Relaxed structures: Y3AlO6

In Y3AlO6 at 9 GPa, every Y atom was replaced by In or Lu. Each began in the structure of Y3AlO6, and the atoms and the lattice relaxed at 9 GPa within its symmetry.

In3AlO6 (R3), at 9 GPa, relaxed in r2SCAN (VASP):
{"group": "R3", "cell": {"a": 5.275, "c": 13.77}, "sites": [["Al", "3a", 0, 0, 0.1507], ["In", "3a", 0, 0, 0.3664], ["In", "3a", 0, 0, 0.6428], ["In", "3a", 0, 0, 0.8606], ["O", "9b", 0.0143, 0.7273, 0.2426], ["O", "9b", 0.0441, 0.3365, 0.7505]]}

In3AlO6 (R3), at 9 GPa, relaxed in PBEsol (VASP):
{"group": "R3", "cell": {"a": 5.277, "c": 13.731}, "sites": [["Al", "3a", 0, 0, 0.1504], ["In", "3a", 0, 0, 0.3669], ["In", "3a", 0, 0, 0.6425], ["In", "3a", 0, 0, 0.8609], ["O", "9b", 0.0138, 0.7275, 0.2428], ["O", "9b", 0.0437, 0.3354, 0.7503]]}

Lu3AlO6 (R3), at 9 GPa, relaxed in r2SCAN (VASP):
{"group": "R3", "cell": {"a": 5.384, "c": 13.788}, "sites": [["Al", "3a", 0, 0, 0.8495], ["Lu", "3a", 0, 0, 0.1354], ["Lu", "3a", 0, 0, 0.3572], ["Lu", "3a", 0, 0, 0.6313], ["O", "9b", 0.0051, 0.3884, 0.5835], ["O", "9b", 0.0697, 0.6897, 0.4254]]}

Lu3AlO6 (R3), at 9 GPa, relaxed in PBEsol (VASP):
{"group": "R3", "cell": {"a": 5.368, "c": 13.727}, "sites": [["Al", "3a", 0, 0, 0.8497], ["Lu", "3a", 0, 0, 0.1353], ["Lu", "3a", 0, 0, 0.3576], ["Lu", "3a", 0, 0, 0.6312], ["O", "9b", 0.0034, 0.3868, 0.5837], ["O", "9b", 0.0687, 0.6887, 0.425]]}
